Relaxed structures: Ba2ZnAsBi

In Ba2ZnAsBi, every As atom was replaced by P or Sb. Each began in the structure of Ba2ZnAsBi, and the atoms and the lattice relaxed within its symmetry.

Ba2ZnAsBi (Cmc21), relaxed in PBEsol (VASP):
{"group": "Cmc2_1", "cell": {"a": 4.397, "b": 18.128, "c": 8.315}, "sites": [["As", "4a", 0, 0.1454, 0.2464], ["Ba", "4a", 0, 0.0177, 0.5132], ["Ba", "4a", 0, 0.2512, 0.9289], ["Bi", "4a", 0, 0.3947, 0.2871], ["Zn", "4a", 0, 0.3774, 0.6129]]}

Ba2ZnSbBi (Cmc21), relaxed in PBEsol (VASP):
{"group": "Cmc2_1", "cell": {"a": 4.773, "b": 17.784, "c": 8.471}, "sites": [["Ba", "4a", 0, 0.0318, 0.5224], ["Ba", "4a", 0, 0.2147, 0.8498], ["Bi", "4a", 0, 0.4329, 0.315], ["Sb", "4a", 0, 0.1596, 0.2322], ["Zn", "4a", 0, 0.4139, 0.669]]}

Ba2ZnPBi (Cmc21), held on the lattice of Ba2ZnAsBi, relaxed in PBEsol (VASP):
{"group": "Cmc2_1", "cell": {"a": 4.397, "b": 18.125, "c": 8.315}, "sites": [["Ba", "4a", 0, 0.0194, 0.5079], ["Ba", "4a", 0, 0.2524, 0.9304], ["Bi", "4a", 0, 0.3945, 0.2897], ["P", "4a", 0, 0.1451, 0.2403], ["Zn", "4a", 0, 0.3777, 0.6203]]}
